Relaxed structures: TaRe2

In TaRe2, one Re atom in 18 was replaced by Nb, Mo or Hf. All runs used one cell of 27 atoms, in which the atoms and the lattice relaxed.

Nb substituting for Re in TaRe2 (I4/mmm), 1 in 18, relaxed in PBEsol (VASP):
{"group": "I4mm", "cell": {"a": 9.454, "c": 9.439}, "sites": [["Nb", "2a", 0, 0, 0.8273], ["Re", "2a", 0, 0, 0.1651], ["Re", "8c", 0.1667, 0.1667, 0.3342], ["Re", "8c", 0.1677, 0.1677, 0.6654], ["Re", "8d", 0, 0.3335, 0.835], ["Re", "8d", 0, 0.3344, 0.1667], ["Ta", "2a", 0, 0, 0.497], ["Ta", "8c", 0.1674, 0.1674, 0.0015], ["Ta", "8d", 0, 0.3333, 0.4998]]}

Mo substituting for Re in TaRe2 (I4/mmm), 1 in 18, relaxed in PBEsol (VASP):
{"group": "I4mm", "cell": {"a": 9.444, "c": 9.421}, "sites": [["Mo", "2a", 0, 0, 0.8316], ["Re", "2a", 0, 0, 0.1657], ["Re", "8c", 0.1667, 0.1667, 0.3343], ["Re", "8c", 0.1668, 0.1668, 0.6658], ["Re", "8d", 0, 0.3332, 0.8345], ["Re", "8d", 0, 0.3337, 0.166], ["Ta", "2a", 0, 0, 0.499], ["Ta", "8c", 0.1667, 0.1667, 0.0004], ["Ta", "8d", 0, 0.3334, 0.4999]]}

Hf substituting for Re in TaRe2 (I4/mmm), 1 in 18, relaxed in PBEsol (VASP):
{"group": "I4mm", "cell": {"a": 9.465, "c": 9.46}, "sites": [["Hf", "2a", 0, 0, 0.8238], ["Re", "2a", 0, 0, 0.1644], ["Re", "8c", 0.1662, 0.1662, 0.3341], ["Re", "8c", 0.1695, 0.1695, 0.6643], ["Re", "8d", 0, 0.3335, 0.8356], ["Re", "8d", 0, 0.3349, 0.1674], ["Ta", "2a", 0, 0, 0.4968], ["Ta", "8c", 0.1683, 0.1683, 0.0027], ["Ta", "8d", 0, 0.3334, 0.4997]]}
